Relaxed structures: AsCl3

In AsCl3 at 1 GPa, every As atom was replaced by P, Y or Sb. Each began in the structure of AsCl3, and the atoms and the lattice relaxed at 1 GPa within its symmetry.

AsCl3 (R-3), at 1 GPa, relaxed in r2SCAN+D3(BJ) (VASP):
{"group": "R-3", "cell": {"a": 6.29, "c": 18.708}, "sites": [["As", "6c", 0, 0, 0.1978], ["Cl", "18f", 0.0099, 0.6983, 0.2551]]}

AsCl3 (R-3), at 1 GPa, relaxed in rev-vdW-DF2 (Quantum ESPRESSO):
{"group": "R-3", "cell": {"a": 6.365, "c": 17.858}, "sites": [["As", "6c", 0, 0, 0.1885], ["Cl", "18f", 0.0088, 0.3132, 0.253]]}

AsCl3 (R-3), at 1 GPa, relaxed in LDA (VASP) (doubtful: it relaxed to a cell whose proportions differ from the given one's by over 8%):
{"group": "R-3", "cell": {"a": 6.222, "c": 16.815}, "sites": [["As", "6c", 0, 0, 0.1814], ["Cl", "18f", 0.0063, 0.692, 0.2533]]}

AsCl3 (R-3), at 1 GPa, relaxed in optB88-vdW (CP2K):
{"group": "R-3", "cell": {"a": 6.352, "c": 17.856}, "sites": [["As", "6c", 0, 0, 0.1897], ["Cl", "18f", 0.0081, 0.3165, 0.254]]}

PCl3 (R-3), at 1 GPa, relaxed in r2SCAN+D3(BJ) (VASP) (doubtful):
{"group": "R-3", "cell": {"a": 5.958, "c": 20.426}, "sites": [["Cl", "18f", 0.0039, 0.6956, 0.2589], ["P", "6c", 0, 0, 0.213]]}

PCl3 (R-3), at 1 GPa, relaxed in rev-vdW-DF2 (Quantum ESPRESSO):
{"group": "R-3", "cell": {"a": 6.041, "c": 19.854}, "sites": [["Cl", "18f", 0.0067, 0.6967, 0.2573], ["P", "6c", 0, 0, 0.2088]]}

PCl3 (R-3), at 1 GPa, relaxed in LDA (VASP) (doubtful: it relaxed to a cell whose proportions differ from the given one's by over 8%):
{"group": "R-3", "cell": {"a": 5.899, "c": 18.719}, "sites": [["Cl", "18f", 0.007, 0.3135, 0.2569], ["P", "6c", 0, 0, 0.2053]]}

PCl3 (R-3), at 1 GPa, relaxed in optB88-vdW (CP2K):
{"group": "R-3", "cell": {"a": 6.025, "c": 19.797}, "sites": [["Cl", "18f", 0.0054, 0.3126, 0.2581], ["P", "6c", 0, 0, 0.2097]]}

YCl3 (R-3), at 1 GPa, relaxed in r2SCAN+D3(BJ) (VASP):
{"group": "R-3", "cell": {"a": 6.723, "c": 17.183}, "sites": [["Cl", "18f", 0.0005, 0.6507, 0.4153], ["Y", "6c", 0, 0, 0.1666]]}

YCl3 (R-3), at 1 GPa, relaxed in rev-vdW-DF2 (Quantum ESPRESSO):
{"group": "R-3", "cell": {"a": 6.717, "c": 17.219}, "sites": [["Cl", "18f", 0.0005, 0.3489, 0.4152], ["Y", "6c", 0, 0, 0.1666]]}

YCl3 (R-3), at 1 GPa, relaxed in LDA (VASP):
{"group": "R-3", "cell": {"a": 6.604, "c": 16.677}, "sites": [["Cl", "18f", 0.0012, 0.6517, 0.4132], ["Y", "6c", 0, 0, 0.1663]]}

YCl3 (R-3), at 1 GPa, relaxed in optB88-vdW (CP2K):
{"group": "R-3", "cell": {"a": 6.712, "c": 17.089}, "sites": [["Cl", "18f", 0.0001, 0.3473, 0.4146], ["Y", "6c", 0, 0, 0.1669]]}

SbCl3 (R-3), at 1 GPa, relaxed in r2SCAN+D3(BJ) (VASP):
{"group": "R-3", "cell": {"a": 7.042, "c": 16.6}, "sites": [["Cl", "18f", 0.0262, 0.2963, 0.2487], ["Sb", "6c", 0, 0, 0.1654]]}

SbCl3 (R-3), at 1 GPa, relaxed in rev-vdW-DF2 (Quantum ESPRESSO):
{"group": "R-3", "cell": {"a": 6.867, "c": 17.047}, "sites": [["Cl", "18f", 0.0174, 0.709, 0.2524], ["Sb", "6c", 0, 0, 0.1692]]}

SbCl3 (R-3), at 1 GPa, relaxed in LDA (VASP):
{"group": "R-3", "cell": {"a": 6.754, "c": 16.282}, "sites": [["Cl", "18f", 0.0166, 0.307, 0.2535], ["Sb", "6c", 0, 0, 0.1639]]}

SbCl3 (R-3), at 1 GPa, relaxed in optB88-vdW (CP2K):
{"group": "R-3", "cell": {"a": 6.836, "c": 17.051}, "sites": [["Cl", "18f", 0.0112, 0.6953, 0.255], ["Sb", "6c", 0, 0, 0.1709]]}
